Magnetic moments of Rb4BaV5O15 (C2/m)

The starting structure is that of K4BaNb5O15 (C2/m), with Nb replaced by V, and K replaced by Rb.

Method
VASP relaxed the atoms and the lattice in PBE+U, with PBE PAW potentials (O, V_pv, Rb_sv, Ba_sv_GW), a 520 eV cutoff, Gaussian smearing of 0.05 eV, U = 3.25 eV on V d and 4×4×3 k-points along the computed cell's own vectors. r2SCAN was run once at that geometry, with no U, from the same starting spins. The spins are collinear and spin–orbit coupling is left out, so no moment has an orbital part. An atom's moment is the part within a sphere round it, so the atoms' moments needn't add up to the cell's. In a test, such moments on V to Ni lay typically 0.2 to 0.4 μB from measured ordered moments. In a test, a search of spin orders like the one below ended with antiparallel spins for three in four known antiferromagnets, and with parallel ones for seven in eight ferromagnets.

Computing times, on virtual CPUs of a shared Intel Xeon server
Method | k-points | Work | Runs | Total CPU time
PBE+U (VASP) | 4×4×3 | 1 cell of 25 atoms, relaxed | 6 | 5.9 h
r2SCAN (VASP) | 4×4×3 | 1 cell of 25 atoms, fixed geometry | 1 | 2.1 h
A total includes any relaxation, mostly from another method's geometry, and further runs for band edges, spin states, other properties or references, whose cells and meshes can differ.

A machine-learned potential finds that the relaxed structure, once disturbed, distorts and gains about 206 meV per atom or more. In a metal, r2SCAN tends to overstate moments. The PBE+U formation energy is against the pure elements, each relaxed by the same method but with no U on V. It includes the fitted corrections of Wang et al. (2021) that the Materials Project uses: −0.687 eV for each O and −1.700 eV for each V. In a test on known compounds, such values lay typically 0.05 eV per atom from measured enthalpies, and over 0.18 in one case of ten. It doesn't show whether the crystal is stable against other compounds.

Results
Net spin moment of the 25-atom cell: PBE+U gives 1.00 μB, r2SCAN gives 1.00 μB
Formation energy: PBE+U gives −2.274 eV/atom
Volume: PBE+U gives 13.77 Å³ per atom

In PBE+U the state given has parallel spins, and no gap or one of under 0.1 eV. Its spins started with sizes of 3 μB on V. The crystal was first relaxed from a start with parallel spins, and one other pattern of signs was then tried at that geometry. The first state is the one given. The other had antiparallel spins that cancel, and lay 47 meV per atom of V above it. An order that wasn't tried may lie lower. The relaxation kept the symmetry of the atoms and their starting spins. Any distortions of under 0.02 Å were then averaged out.

Structure
The crystal is monoclinic (C2/m). Its 25-atom cell in POSCAR format:
Rb4BaV5O15
1.0
8.2331 -2.9866 0.3364
8.2331 2.9866 0.3364
-1.5656 0 6.9365
O V Rb Ba
15 5 4 1
Direct
0.5794 0.135 0.9333
0 0.5 0.5
0.4206 0.865 0.0667
0.8255 0.2605 0.6796
0.1745 0.7395 0.3204
0.7004 0.7004 0.7868
0.1107 0.1107 0.3746
0.5 0.5 0
0.8893 0.8893 0.6254
0.2996 0.2996 0.2132
0.5 0 0.5
0.865 0.4206 0.0667
0.2605 0.8255 0.6796
0.7395 0.1745 0.3204
0.135 0.5794 0.9333
0.7848 0.7848 0.649
0.2152 0.2152 0.351
0.6061 0.6061 0.9267
0 0 0.5
0.3939 0.3939 0.0733
0.4072 0.4072 0.5985
0.8015 0.8015 0.1931
0.1985 0.1985 0.8069
0.5928 0.5928 0.4015
0 0 0

Spin moments in μB, in the same order of atoms:
PBE+U: −0.01 −0.06 −0.01 −0.07 −0.07 −0.04 −0.06 0.00 −0.06 −0.04 −0.06 −0.01 −0.07 −0.07 −0.01 0.76 0.76 0.02 0.07 0.02 0.00 0.00 0.00 0.00 0.00
r2SCAN: 0.00 −0.04 0.00 −0.01 −0.01 −0.03 −0.06 0.00 −0.06 −0.03 −0.04 0.00 −0.01 −0.01 0.00 0.60 0.60 0.01 0.02 0.01 0.00 0.00 0.00 0.00 0.00